Relaxed structures: Pb3ZrPtS7

In Pb3ZrPtS7, every Pb atom was replaced by Ge or Sn. Each began in the structure of Pb3ZrPtS7, and the atoms and the lattice relaxed within its symmetry.

Pb3ZrPtS7 (I4mm), unstable to distortion according to a learned potential, relaxed in PBEsol (VASP):
{"group": "I4mm", "cell": {"a": 4.68, "c": 25.583}, "sites": [["Pb", "2a", 0, 0, 0.0226], ["Pb", "2a", 0, 0, 0.1958], ["Pb", "2a", 0, 0, 0.8151], ["Pt", "2a", 0, 0, 0.6052], ["S", "2a", 0, 0, 0.295], ["S", "2a", 0, 0, 0.5086], ["S", "2a", 0, 0, 0.6957], ["S", "4b", 0, 0.5, 0.0861], ["S", "4b", 0, 0.5, 0.3868], ["Zr", "2a", 0, 0, 0.4164]]}

Sn3ZrPtS7 (I4mm), held on the lattice of Pb3ZrPtS7, relaxed in PBEsol (VASP):
{"group": "I4mm", "cell": {"a": 4.678, "c": 25.607}, "sites": [["Pt", "2a", 0, 0, 0.6048], ["S", "2a", 0, 0, 0.2921], ["S", "2a", 0, 0, 0.5075], ["S", "2a", 0, 0, 0.6951], ["S", "4b", 0, 0.5, 0.0866], ["S", "4b", 0, 0.5, 0.3822], ["Sn", "2a", 0, 0, 0.0291], ["Sn", "2a", 0, 0, 0.1987], ["Sn", "2a", 0, 0, 0.819], ["Zr", "2a", 0, 0, 0.4161]]}
